Relaxed structures: BaRh2Zn2

One point defect at a time was put into BaRh2Zn2: Rh vacancy; Ba vacancy; Rh interstitial. The perfect cell has 25 atoms. Its lattice was held, and the atoms relaxed.

BaRh2Zn2 (I4/mmm), relaxed in PBEsol:
{"group": "I4/mmm", "cell": {"a": 4.48, "c": 9.704}, "sites": [["Ba", "2a", 0, 0, 0], ["Rh", "4d", 0, 0.5, 0.25], ["Zn", "4e", 0, 0, 0.3606]]}

A neutral Rh vacancy in BaRh2Zn2 (I4/mmm), 25-atom cell, relaxed in PBEsol:
{"group": "I-4", "cell": {"a": 10.017, "c": 9.704}, "sites": [["Ba", "2b", 0, 0, 0.5], ["Ba", "8g", 0.1045, 0.704, 0.0039], ["Rh", "2c", 0, 0.5, 0.25], ["Rh", "8g", 0.1017, 0.2018, 0.2474], ["Rh", "8g", 0.1052, 0.1922, 0.7464], ["Zn", "4e", 0, 0, 0.1366], ["Zn", "8g", 0.0949, 0.6912, 0.6578], ["Zn", "8g", 0.096, 0.6958, 0.3691]]}

A neutral Rh vacancy in BaRh2Zn2 (I4/mmm), 25-atom cell, relaxed in r2SCAN:
{"group": "I-4", "cell": {"a": 10.144, "c": 9.903}, "sites": [["Ba", "2b", 0, 0, 0.5], ["Ba", "8g", 0.1077, 0.6998, 0.0056], ["Rh", "2c", 0, 0.5, 0.25], ["Rh", "8g", 0.0928, 0.1891, 0.7445], ["Rh", "8g", 0.0989, 0.1944, 0.2484], ["Zn", "4e", 0, 0, 0.1293], ["Zn", "8g", 0.1019, 0.6978, 0.35], ["Zn", "8g", 0.1026, 0.6858, 0.6694]]}

A neutral Ba vacancy in BaRh2Zn2 (I4/mmm), 25-atom cell, relaxed in PBEsol:
{"group": "I4/m", "cell": {"a": 10.017, "c": 9.704}, "sites": [["Ba", "8h", 0.0888, 0.718, 0.5], ["Rh", "4d", 0, 0.5, 0.25], ["Rh", "16i", 0.117, 0.2173, 0.252], ["Zn", "4e", 0, 0, 0.2229], ["Zn", "16i", 0.0823, 0.711, 0.1305]]}

A neutral Ba vacancy in BaRh2Zn2 (I4/mmm), 25-atom cell, relaxed in r2SCAN:
{"group": "I4/m", "cell": {"a": 10.144, "c": 9.903}, "sites": [["Ba", "8h", 0.0909, 0.7175, 0.5], ["Rh", "4d", 0, 0.5, 0.25], ["Rh", "16i", 0.1164, 0.2165, 0.249], ["Zn", "4e", 0, 0, 0.2267], ["Zn", "16i", 0.0838, 0.7089, 0.1347]]}

A neutral Rh interstitial in BaRh2Zn2 (I4/mmm), 25-atom cell, relaxed in PBEsol:
26
Lattice="-6.7196 -2.2399 4.852 -2.2399 6.7196 -4.852 2.2399 -6.7196 -4.852" pbc="T T T"
Rh 0.112 -2.269 -7.297
Rh -2.377 0.108 -7.222
Zn -0.145 -0.052 -6.189
Ba -2.255 -2.24 -4.852
Ba -2.295 2.271 -4.852
Ba -2.372 6.278 -4.852
Zn 0.083 -4.443 -3.579
Zn -4.586 -0.034 -3.578
Zn -4.361 -4.43 -3.51
Zn -0.145 -0.052 -3.515
Zn -4.495 4.481 -3.116
Rh -2.125 -4.584 -2.483
Rh -2.377 0.108 -2.482
Rh 0.112 -2.269 -2.407
Rh -4.622 -2.21 -2.409
Rh -4.365 2.135 -2.369
Rh -6.732 -0.002 -2.224
Zn -2.255 -2.239 -1.736
Zn -2.346 -6.754 -1.274
Zn -6.601 2.289 -1.342
Zn -2.157 2.277 -1.273
Rh -4.491 -6.722 0
Ba -4.374 -4.041 0
Ba -4.45 -0.03 0
Rh -6.732 -0.002 2.224
Rh -4.622 -2.21 2.409
